Relaxed structures: Cu2SnS3

Films of Cu2SnS3 with (010) faces were cut to different thicknesses. Each has the bulk's composition, and bare surfaces. The in-plane lattice was held at the bulk's, and all atoms relaxed.

The (010) surface of Cu2SnS3 (Cc), 17.1 Å film, relaxed in PBEsol (GPAW):
36
Lattice="6.6313 0.0004 0 -2.2273 6.2185 0 0 0 28.2695" pbc="T T F"
S 2.049 5.244 6.311
S -0.048 2.334 6.394
Cu 1.865 3.187 7.072
Sn 6.206 0.119 7.179
S 3.421 2.168 8.308
Cu -1.073 3.013 8.312
Cu 1.236 6.094 8.268
S -0.95 5.288 8.509
S -0.048 2.158 10.237
Sn 2.287 3.08 10.238
Cu 4.406 6.056 10.245
S 2.181 5.495 10.299
S -1.141 5.507 12.21
Cu 1.068 6.072 12.198
Sn -1.047 3.096 12.342
S 3.258 2.146 12.356
S 2.264 5.301 13.987
Cu 4.378 6.141 14.087
Cu 2.176 3.031 14.182
S 0.062 2.191 14.283
S -1.171 5.255 15.913
Sn 1.155 6.205 15.927
S 3.288 2.398 16.059
Cu 5.497 2.963 16.071
S -0.021 2.386 17.97
Cu 2.204 2.946 18.025
S 2.154 5.267 18.033
Sn -2.142 6.189 18.032
S 3.479 2.179 19.761
Cu -0.966 2.985 20.001
S -1.008 5.277 19.961
Cu 1.129 6.123 19.957
Sn 1.776 3.228 21.091
Cu 6.294 0.078 21.197
S 2.154 5.444 21.875
S -0.153 2.135 21.958
